Relaxed structures: InP

In InP, one In atom in 16 was replaced by Se, Pd or Ta. All runs used one cell of 32 atoms, in which the atoms and the lattice relaxed.

Se substituting for In in InP (F-43m), 1 in 16, spin-polarized, relaxed in r2SCAN (VASP):
{"group": "I-43m", "cell": {"a": 11.832}, "sites": [["In", "6b", 0, 0, 0.5], ["In", "24g", 0.0008, 0.2506, 0.7494], ["P", "8c", 0.1274, 0.1274, 0.1274], ["P", "24g", 0.1249, 0.1249, 0.6249], ["Se", "2a", 0, 0, 0]]}

Se substituting for In in InP (F-43m), 1 in 16, spin-polarized, relaxed in PBEsol (VASP):
{"group": "I-43m", "cell": {"a": 11.777}, "sites": [["In", "6b", 0, 0, 0.5], ["In", "24g", 0.001, 0.2504, 0.7496], ["P", "8c", 0.1263, 0.1263, 0.1263], ["P", "24g", 0.1248, 0.3749, 0.3749], ["Se", "2a", 0, 0, 0]]}

Pd substituting for In in InP (F-43m), 1 in 16, spin-polarized, relaxed in r2SCAN (VASP):
{"group": "I-43m", "cell": {"a": 11.747}, "sites": [["In", "6b", 0, 0, 0.5], ["In", "24g", 0.0009, 0.2472, 0.2472], ["P", "8c", 0.1165, 0.1165, 0.1165], ["P", "24g", 0.1252, 0.3742, 0.3742], ["Pd", "2a", 0, 0, 0]]}

Pd substituting for In in InP (F-43m), 1 in 16, spin-polarized, relaxed in PBEsol (VASP):
{"group": "I-43m", "cell": {"a": 11.691}, "sites": [["In", "6b", 0, 0, 0.5], ["In", "24g", 0.0016, 0.247, 0.247], ["P", "8c", 0.1154, 0.1154, 0.1154], ["P", "24g", 0.1255, 0.3743, 0.3743], ["Pd", "2a", 0, 0, 0]]}

Ta substituting for In in InP (F-43m), 1 in 16, spin-polarized, relaxed in r2SCAN (VASP):
{"group": "I-43m", "cell": {"a": 11.788}, "sites": [["In", "6b", 0, 0, 0.5], ["In", "24g", 0.0001, 0.2493, 0.2493], ["P", "8c", 0.12, 0.12, 0.12], ["P", "24g", 0.1249, 0.3746, 0.3746], ["Ta", "2a", 0, 0, 0]]}

Ta substituting for In in InP (F-43m), 1 in 16, spin-polarized, relaxed in PBEsol (VASP):
{"group": "I-43m", "cell": {"a": 11.739}, "sites": [["In", "6b", 0, 0, 0.5], ["In", "24g", 0.0001, 0.2493, 0.7507], ["P", "8c", 0.1191, 0.1191, 0.1191], ["P", "24g", 0.1248, 0.3746, 0.3746], ["Ta", "2a", 0, 0, 0]]}
